Relaxed structures: SrSiO3

In SrSiO3, one Sr atom in 7 was replaced by Nb, Mo or Ta. All runs used one cell of 35 atoms, in which the atoms and the lattice relaxed.

Nb substituting for Sr in SrSiO3 (Pm-3m), 1 in 7, spin-polarized, relaxed in r2SCAN:
35
Lattice="-3.5884 3.6589 3.683 0.0181 -7.3152 3.6984 3.6379 -0.0001 7.4144" pbc="T T T"
O 0.017 -1.9 1.931
Sr 0.013 -3.677 3.711
Sr 0.012 0.006 3.707
O -1.897 1.894 3.733
Si -1.817 -1.82 5.513
Si 1.862 -1.84 5.521
O 1.811 -0.015 5.47
O -1.922 -3.659 5.579
O -0.012 -1.874 5.58
O -1.758 -0.019 5.555
Si -1.8 1.837 5.567
O -0.019 -5.389 5.657
O 1.968 -1.748 7.345
O 1.842 -5.459 7.39
Sr 0.001 -3.629 7.421
O -1.9 -1.909 7.438
Sr 0.067 -0.028 7.362
O -1.774 1.802 7.393
O 0.087 1.732 9.127
O 0.043 -5.486 9.241
Si 1.867 -5.493 9.217
O 1.825 -3.637 9.229
O 0.079 -1.782 9.204
O -1.76 0.001 9.233
O 1.99 0.002 9.205
O -1.744 -3.642 9.313
Si -1.795 -1.816 9.263
Si 1.885 -1.837 9.271
O 1.965 -5.551 11.051
Sr 0.055 -3.662 11.076
O 1.853 -1.828 11.099
Sr 0.054 0.02 11.073
Si 1.862 -5.486 12.948
O 0.051 -1.757 12.852
Nb 0.068 -3.656 14.79

Nb substituting for Sr in SrSiO3 (Pm-3m), 1 in 7, spin-polarized, relaxed in PBEsol:
35
Lattice="-3.598 3.694 3.679 0.0148 -7.379 3.6849 3.6052 -0.0065 7.3715" pbc="T T T"
O 0.014 -1.954 1.926
Sr 0.001 -3.692 3.707
Sr 0.009 -0.003 3.694
O -1.903 1.87 3.694
Si 1.859 -1.872 5.503
Si -1.834 -1.821 5.512
O -1.755 -0.01 5.548
Si -1.825 1.822 5.536
O -0.031 -5.414 5.635
O -1.96 -3.681 5.594
O -0.006 -1.872 5.577
O 1.913 -0.002 5.561
O 1.819 -5.556 7.348
O 1.982 -1.767 7.34
Sr 0.061 -0.02 7.335
Sr -0.039 -3.671 7.388
O -1.959 -1.925 7.383
O -1.796 1.864 7.376
O 0.028 -1.819 9.146
O 1.982 -0.011 9.13
O 0.053 1.723 9.088
O 0.018 -5.535 9.204
Si 1.848 -5.514 9.187
O -1.89 -3.69 9.162
O 1.778 -3.682 9.175
Si 1.857 -1.87 9.211
Si -1.837 -1.82 9.22
O -1.788 0.001 9.201
O 1.925 -5.561 11.029
Sr 0.013 -3.689 11.03
O 1.814 -1.849 11.047
Sr 0.022 0 11.017
O 0.008 -1.738 12.797
Si 1.821 -5.539 12.89
Nb 0.022 -3.692 14.729

Mo substituting for Sr in SrSiO3 (Pm-3m), 1 in 7, spin-polarized, relaxed in r2SCAN:
{"group": "R-3", "cell": {"a": 13.647, "c": 6.331}, "sites": [["Mo", "3a", 0, 0, 0], ["O", "9e", 0, 0.5, 0], ["O", "18f", 0.0236, 0.1181, 0.3325], ["O", "18f", 0.024, 0.6189, 0.3341], ["O", "18f", 0.0712, 0.8575, 0.0003], ["Si", "3b", 0, 0, 0.5], ["Si", "18f", 0.0475, 0.2374, 0.1658], ["Sr", "18f", 0.0473, 0.2376, 0.6673]]}

Mo substituting for Sr in SrSiO3 (Pm-3m), 1 in 7, spin-polarized, relaxed in PBEsol:
{"group": "R-3", "cell": {"a": 13.627, "c": 6.318}, "sites": [["Mo", "3a", 0, 0, 0], ["O", "9e", 0, 0.5, 0], ["O", "18f", 0.0237, 0.1186, 0.3331], ["O", "18f", 0.0237, 0.6187, 0.3341], ["O", "18f", 0.071, 0.8579, 0.0002], ["Si", "3b", 0, 0, 0.5], ["Si", "18f", 0.0475, 0.2375, 0.1663], ["Sr", "18f", 0.0473, 0.2374, 0.6677]]}

Ta substituting for Sr in SrSiO3 (Pm-3m), 1 in 7, spin-polarized, relaxed in r2SCAN:
35
Lattice="-3.5936 3.7347 3.7172 0.0005 -7.4722 3.721 3.5895 -0.0046 7.4336" pbc="T T T"
O -0.005 -2.019 1.982
O -2.02 1.947 3.718
Sr -0.02 -3.721 3.769
Sr 0.008 -0.004 3.761
Si 1.891 -1.917 5.546
O 1.79 -3.738 5.575
Si -1.864 -1.836 5.556
O -1.761 0.001 5.597
Si -1.866 1.807 5.611
O -0.007 1.865 5.573
O -2.05 -3.728 5.656
O -0.048 -1.899 5.653
O 2.011 -0.023 5.662
O -0.081 -5.429 5.754
O 1.798 -5.639 7.414
O 2.033 -1.785 7.41
Sr 0.078 -0.046 7.385
Ta 3.584 -0.004 7.432
Sr -0.092 -3.696 7.483
O -2.047 -1.957 7.458
O -1.813 1.897 7.454
O 0.067 1.687 9.114
O -2.025 -3.719 9.206
O 0.033 -1.842 9.215
O 2.036 -0.013 9.212
Si 1.852 -5.549 9.257
O 1.746 -3.743 9.271
Si 1.85 -1.906 9.312
Si -1.905 -1.825 9.322
Si 1.787 1.863 9.29
O 2.005 -5.689 11.15
Sr -0.023 -3.738 11.107
Sr 0.005 -0.021 11.099
O 1.788 -1.873 11.151
O -0.009 -1.723 12.885

Ta substituting for Sr in SrSiO3 (Pm-3m), 1 in 7, spin-polarized, relaxed in PBEsol:
35
Lattice="-3.5885 3.7235 3.7108 -0.0016 -7.4513 3.714 3.585 -0.0033 7.4199" pbc="T T T"
O -0.006 -2.026 1.985
Sr 0.004 -0.006 3.75
O -2.032 1.948 3.712
Sr -0.017 -3.714 3.761
Si 1.886 -1.909 5.536
Si -1.863 -1.832 5.547
O -2.058 -3.717 5.648
O 1.786 -3.727 5.565
O -0.042 -1.898 5.649
O -1.749 -0.002 5.591
Si -1.862 1.809 5.602
O -0.007 1.86 5.563
O 2.016 -0.015 5.657
O -0.084 -5.405 5.759
O 1.796 -5.633 7.401
O -2.059 -1.963 7.444
O 2.044 -1.767 7.397
Sr 0.087 -0.044 7.368
Ta 3.58 -0.003 7.418
O -1.812 1.902 7.439
Sr -0.103 -3.687 7.472
O 0.068 1.675 9.082
Si 1.847 -5.539 9.239
O -2.032 -3.715 9.184
O 1.733 -3.729 9.249
O 0.026 -1.833 9.192
O 2.042 -0.014 9.192
Si 1.847 -1.899 9.293
Si -1.902 -1.822 9.304
Si 1.785 1.859 9.273
O 2.016 -5.679 11.128
Sr -0.02 -3.725 11.091
O 1.785 -1.867 11.13
Sr 0.001 -0.017 11.08
O -0.01 -1.704 12.855

Ta substituting for Sr in SrSiO3 (Pm-3m), 1 in 7, spin-polarized, relaxed in r2SCAN+D3(BJ):
35
Lattice="-3.5773 3.7171 3.7034 0.0008 -7.4334 3.7039 3.574 -0.0023 7.4043" pbc="T T T"
O -0.004 -2 1.968
Sr 0.006 -0.001 3.741
O -1.999 1.937 3.708
Sr -0.019 -3.704 3.75
Si 1.871 -1.901 5.525
Si -1.852 -1.827 5.535
O -2.024 -3.708 5.627
O 1.782 -3.718 5.552
O -0.037 -1.887 5.625
O -1.753 0 5.574
O 1.986 -0.023 5.631
Si -1.851 1.804 5.588
O -0.007 1.858 5.552
O -0.075 -5.407 5.723
O 1.789 -5.604 7.387
Sr -0.088 -3.677 7.447
O -2.023 -1.94 7.423
O 2.01 -1.778 7.384
Sr 0.074 -0.041 7.36
Ta 3.569 -0.002 7.402
O -1.803 1.886 7.421
O 0.062 1.689 9.085
Si 1.838 -5.523 9.22
O -1.999 -3.695 9.177
O 1.739 -3.718 9.234
O 0.023 -1.832 9.183
O 2.011 -0.011 9.181
Si 1.839 -1.891 9.272
Si -1.885 -1.817 9.283
Si 1.78 1.856 9.254
O 1.985 -5.655 11.099
Sr -0.019 -3.717 11.066
O 1.78 -1.86 11.106
Sr 0.006 -0.014 11.058
O -0.009 -1.718 12.84
